Relaxed structures: Ga2Al4P3As3

One point defect at a time was put into Ga2Al4P3As3: Al vacancy (site 1 of 4); Ga-on-Al antisite (site 1 of 4); Al vacancy (site 2 of 4). The perfect cell has 24 atoms. Its lattice was held, and the atoms relaxed.

Ga2Al4P3As3 (Pm), relaxed in PBEsol (VASP):
{"group": "Pm", "cell": {"a": 6.814, "b": 3.937, "c": 9.645, "beta": 90.05}, "sites": [["Al", "1a", 0.9925, 0, 0.9954], ["Al", "1b", 0.1659, 0.5, 0.3388], ["Al", "1b", 0.5076, 0.5, 0.9977], ["Al", "1b", 0.8328, 0.5, 0.6661], ["As", "1a", 0.3329, 0, 0.9139], ["As", "1a", 0.999, 0, 0.2497], ["As", "1b", 0.5014, 0.5, 0.2524], ["Ga", "1a", 0.3335, 0, 0.6604], ["Ga", "1a", 0.6677, 0, 0.342], ["P", "1a", 0.6675, 0, 0.5865], ["P", "1b", 0.1654, 0.5, 0.5841], ["P", "1b", 0.8338, 0.5, 0.913]]}

Ga2Al4P3As3 (Pm), relaxed in LDA (GPAW):
{"group": "Pm", "cell": {"a": 6.774, "b": 3.915, "c": 9.588, "beta": 90.07}, "sites": [["Al", "1a", 0.9927, 0, 0.9955], ["Al", "1b", 0.1657, 0.5, 0.3384], ["Al", "1b", 0.5074, 0.5, 0.9977], ["Al", "1b", 0.8328, 0.5, 0.6664], ["As", "1a", 0.3328, 0, 0.9147], ["As", "1a", 0.9999, 0, 0.2493], ["As", "1b", 0.5006, 0.5, 0.2519], ["Ga", "1a", 0.3334, 0, 0.661], ["Ga", "1a", 0.6679, 0, 0.3412], ["P", "1a", 0.6686, 0, 0.5871], ["P", "1b", 0.1643, 0.5, 0.5835], ["P", "1b", 0.8339, 0.5, 0.9133]]}

A neutral Al vacancy (site 1 of 4) in Ga2Al4P3As3 (Pm), 24-atom cell, spin-polarized, relaxed in r2SCAN (VASP):
23
Lattice="-6.8165 -3.9384 -0.0027 6.8165 -3.9384 0.0027 0.0038 3.9384 9.6477" pbc="T T T"
Al -3.449 -5.856 0.049
Al 0.075 -3.938 0.015
Al -3.449 -2.021 0.049
As -0.025 0 2.152
As -0.008 -3.938 2.456
As -3.404 -1.98 2.48
As 3.412 -1.958 2.482
Ga 2.15 0 3.239
Ga 2.255 -3.938 3.313
Al 5.721 -2.039 3.259
Al -1.096 -1.9 3.256
P -1.113 -1.96 5.636
P 5.704 -1.978 5.639
P 2.242 0 5.605
P 2.273 -3.938 5.681
Ga -2.281 -3.938 6.337
Al 1.149 -1.965 6.445
Ga -2.264 0 6.391
Al 1.149 1.965 6.445
P 1.213 -1.873 8.805
As -2.227 0 8.841
As 4.384 0 8.795
P 1.213 1.873 8.805

A neutral Al vacancy (site 1 of 4) in Ga2Al4P3As3 (Pm), 24-atom cell, spin-polarized, relaxed in PBEsol (VASP) (doubtful):
23
Lattice="-6.8139 -3.9371 -0.0031 6.8139 -3.9371 0.0031 0.0044 3.9371 9.6446" pbc="T T T"
As 0.004 0 2.11
As -0.016 -3.937 2.426
As -3.418 -1.966 2.435
As 3.396 -1.971 2.438
Al 5.714 -2.039 3.243
Al -1.1 -1.899 3.24
Ga 2.247 -3.937 3.324
Ga 2.189 0 3.269
P 5.704 -1.99 5.631
P -1.11 -1.947 5.628
P 2.261 -3.937 5.682
P 2.278 0 5.654
Ga -2.233 -3.937 6.38
Ga -2.275 0 6.395
Al 1.144 -1.963 6.485
Al 1.144 1.963 6.485
As -2.279 0 8.845
P 1.092 -1.991 8.852
As 4.715 0 8.873
P 1.092 1.991 8.852
Al 3.328 -1.941 9.615
Al 0.061 0 9.605
Al 3.328 1.941 9.615

A neutral Al vacancy (site 1 of 4) in Ga2Al4P3As3 (Pm), 24-atom cell, spin-polarized, relaxed in LDA (GPAW) (doubtful):
23
Lattice="-6.7742 -3.9151 -0.0039 6.7742 -3.9151 0.0039 0.0055 3.9151 9.5875" pbc="T T T"
As -0.007 0 2.078
As -0.021 -3.915 2.41
As -3.394 -1.956 2.417
As 3.38 -1.959 2.421
Al 5.681 -2.026 3.215
Al -1.094 -1.889 3.211
Ga 2.172 0 3.236
Ga 2.234 -3.915 3.297
P 5.679 -1.979 5.589
P -1.095 -1.936 5.586
P 2.256 0 5.625
P 2.242 -3.915 5.656
Ga -2.217 -3.915 6.35
Ga -2.259 0 6.363
Al 1.136 -1.954 6.452
Al 1.136 1.954 6.452
P 1.088 -1.981 8.808
As -2.262 0 8.8
As 4.69 0 8.835
P 1.088 1.981 8.808
Al 3.315 -1.932 9.562
Al 0.061 0 9.553
Al 3.315 1.932 9.562

A neutral Ga-on-Al antisite (site 1 of 4) in Ga2Al4P3As3 (Pm), 24-atom cell, relaxed in r2SCAN (VASP):
24
Lattice="-6.8165 -3.9384 -0.0027 6.8165 -3.9384 0.0027 0.0038 3.9384 9.6477" pbc="T T T"
As 0.006 -3.938 2.406
As -3.415 -1.97 2.432
As 3.402 -1.968 2.435
As 0.001 0 2.412
Ga 2.267 -3.938 3.297
Al -1.13 -1.973 3.262
Al 5.687 -1.966 3.264
Ga 2.262 0 3.297
P -1.119 -1.969 5.628
P 5.697 -1.97 5.631
P 2.266 -3.938 5.661
P 2.264 0 5.663
Ga -2.268 -3.938 6.37
Al -5.674 -1.968 6.429
Al 1.143 -1.971 6.432
Ga -2.269 0 6.372
P 1.139 -1.969 8.812
As -2.263 0 8.82
As 4.544 0 8.82
P 1.139 1.969 8.812
Al 3.363 -1.974 9.629
Ga -6.77 0 9.604
Al 0.054 0 9.604
Al 3.363 1.974 9.629

A neutral Ga-on-Al antisite (site 1 of 4) in Ga2Al4P3As3 (Pm), 24-atom cell, relaxed in PBEsol (VASP):
24
Lattice="-6.8139 -3.9371 -0.0031 6.8139 -3.9371 0.0031 0.0044 3.9371 9.6446" pbc="T T T"
As 0.01 -3.937 2.407
As -3.417 -1.97 2.434
As 3.397 -1.968 2.437
As 0.006 0 2.407
Ga 2.267 -3.937 3.3
Al -1.129 -1.971 3.264
Al 5.685 -1.966 3.267
Ga 2.263 0 3.3
P -1.123 -1.968 5.631
P 5.691 -1.969 5.634
P 2.27 -3.937 5.658
P 2.268 0 5.661
Ga -2.267 -3.937 6.366
Al -5.671 -1.967 6.424
Al 1.143 -1.971 6.427
Ga -2.268 0 6.367
P 1.136 -1.973 8.807
As -2.261 0 8.813
As 4.546 0 8.814
P 1.136 1.973 8.807
Al 3.359 -1.973 9.626
Ga -6.765 0 9.598
Al 0.058 0 9.6
Al 3.359 1.973 9.626

A neutral Ga-on-Al antisite (site 1 of 4) in Ga2Al4P3As3 (Pm), 24-atom cell, relaxed in LDA (GPAW):
24
Lattice="-6.7742 -3.9151 -0.0039 6.7742 -3.9151 0.0039 0.0055 3.9151 9.5875" pbc="T T T"
As 0.004 -3.915 2.388
As -3.39 -1.958 2.413
As 3.384 -1.957 2.417
As 0.001 0 2.398
Al -1.122 -1.961 3.242
Al 5.653 -1.954 3.246
Ga 2.252 -3.915 3.272
Ga 2.252 0 3.273
P 2.249 -3.915 5.63
P -1.108 -1.957 5.593
P 5.666 -1.958 5.596
P 2.248 0 5.633
Ga -2.252 -3.915 6.335
Ga -2.254 0 6.335
Al -5.638 -1.956 6.387
Al 1.137 -1.959 6.391
P 1.133 -1.956 8.755
As -2.246 0 8.768
As 4.515 0 8.769
P 1.133 1.956 8.755
Ga -6.729 0 9.547
Al 0.057 0 9.543
Al 3.343 -1.962 9.568
Al 3.343 1.962 9.568

A neutral Al vacancy (site 2 of 4) in Ga2Al4P3As3 (Pm), 24-atom cell, relaxed in r2SCAN (VASP):
23
Lattice="-6.8165 -3.9384 -0.0027 6.8165 -3.9384 0.0027 0.0038 3.9384 9.6477" pbc="T T T"
As -3.374 -1.969 2.291
As 0.032 -3.939 2.426
As 3.417 -1.969 2.447
As 0.032 0 2.426
Al -1.137 -1.969 3.243
Ga 2.316 -3.98 3.263
Ga -4.5 -3.897 3.26
Al 5.703 -1.969 3.274
P -1.156 -1.969 5.625
P 5.698 -1.969 5.645
P 2.277 -3.944 5.652
P 2.277 0.006 5.652
Al -5.668 -1.969 6.428
Al 1.131 -1.969 6.401
Ga -2.274 0.014 6.42
Ga 4.542 -0.014 6.423
P 0.991 -1.969 8.759
P 1.15 1.969 8.816
As 4.517 -0.074 8.877
As -2.3 0.074 8.874
Al -6.765 -0.023 9.623
Al 0.052 0.023 9.625
Al 3.368 1.969 9.646

A neutral Al vacancy (site 2 of 4) in Ga2Al4P3As3 (Pm), 24-atom cell, relaxed in PBEsol (VASP):
23
Lattice="-6.8139 -3.9371 -0.0031 6.8139 -3.9371 0.0031 0.0044 3.9371 9.6446" pbc="T T T"
As -3.373 -1.969 2.156
As 0.035 -3.927 2.413
As 3.41 -1.969 2.425
As 0.035 -0.011 2.413
Ga 2.334 -4.001 3.26
Ga -4.48 -3.873 3.257
Al -1.168 -1.969 3.273
Al 5.706 -1.969 3.281
P 2.284 -3.944 5.641
P 2.284 0.006 5.641
P -1.165 -1.969 5.668
P 5.688 -1.969 5.654
Al -5.664 -1.969 6.428
Al 1.138 -1.969 6.421
Ga -2.28 0.021 6.451
Ga 4.534 -0.021 6.455
P 1.133 -1.969 8.799
P 1.143 1.969 8.814
As 4.452 -0.181 8.919
As -2.361 0.181 8.916
Al 0.039 -3.934 9.584
Al -3.428 -1.969 9.597
Al 0.039 -0.003 9.584

A neutral Al vacancy (site 2 of 4) in Ga2Al4P3As3 (Pm), 24-atom cell, relaxed in LDA (GPAW):
23
Lattice="-6.7742 -3.9151 -0.0039 6.7742 -3.9151 0.0039 0.0055 3.9151 9.5875" pbc="T T T"
As -3.342 -1.958 2.124
As 0.03 -3.906 2.398
As 3.398 -1.958 2.407
As 0.03 -0.009 2.398
Ga 2.324 -3.98 3.226
Ga -4.45 -3.85 3.222
Al -1.154 -1.958 3.247
Al 5.676 -1.958 3.259
P 2.265 -3.923 5.61
P -1.154 -1.958 5.629
P 5.662 -1.958 5.618
P 2.265 0.008 5.61
Al -5.63 -1.958 6.392
Al 1.133 -1.958 6.38
Ga -2.266 0.023 6.424
Ga 4.508 -0.023 6.428
P 1.111 -1.958 8.747
P 1.139 1.958 8.765
As 4.425 -0.184 8.882
As -2.349 0.184 8.879
Al 0.036 -3.917 9.533
Al -3.404 -1.958 9.543
Al 0.036 0.002 9.533
